Crystal record: BaCa4Te5 (C2/m)

The starting structure is a calculated one from the Alexandria database (agm006127577).

We optimised the atoms and lattice with plane-wave PBEsol in our DFT code, keeping the symmetry. We then ran the hybrid HSE06 (VASP) on the result. For comparison we relaxed it with the machine-learned potential MACE-MPA-0.

Computing times, on virtual CPUs of a shared AMD EPYC server
Method | k-points | One run
PBEsol (our DFT code) | 6×6×6 | 2.1 min on 1 CPU
r2SCAN (our DFT code) | 6×6×6 | 46 s on 2 CPUs
TM (VASP) | 6×6×6 | not given
ωB97X (VASP) | 3×3×3 | not given
HSE06 (VASP) | 3×3×3 | not given
MACE-MPA-0 | n/a | under 1 s on 1 CPU
One run is the wall time to compute the 10-atom cell from scratch, at fixed geometry with those k-points, plus any analysis of its bands, orbitals and charges, which differs between methods.

Spin-orbit coupling is left out of the properties listed below, though the crystal holds Te.

data_BaCa4Te5
_symmetry_space_group_name_H-M 'C2/m'
_symmetry_Int_Tables_number 12
_cell_length_a 15.069
_cell_length_b 4.54
_cell_length_c 11.153
_cell_angle_alpha 90
_cell_angle_beta 119.5
_cell_angle_gamma 90
loop_
_atom_site_label
_atom_site_fract_x
_atom_site_fract_y
_atom_site_fract_z
Ca1 0.2021 0 0.7925
Ca2 0.5958 0 0.3987
Te1 0 0 0.5
Te2 0.2056 0 0.3147
Te3 0.3899 0 0.1086
Ba1 0 0 0

Ba has 6 Te at 3.35 to 3.37 Å; Ca has 6 Te at 3.12 to 3.26 Å.

Band gap (eV): PBEsol gives 1.33, HSE06 gives 2.15
Formation energy (eV/atom): PBEsol gives −1.666, MACE-MPA-0 gives −1.685
Volume per atom (Å³): PBEsol gives 33.20, MACE-MPA-0 gives 35.13
Mean static permittivity: PBEsol gives 13.0
Bulk modulus (GPa): PBEsol gives 38, MACE-MPA-0 gives 34
Harmonic-mean hole mass (m_e): PBEsol gives 0.32

In PBEsol the gap is indirect; the valence edge is mainly Te p; the conduction edge is mainly Ca d and Ba d. ωB97X typically makes a semiconductor's gap 4.2 eV too wide. The hybrid ωB97X in the program VASP disagrees on the band gap, giving 6.99 eV.

At 0 K, PBEsol finds no imaginary vibration at the zone centre.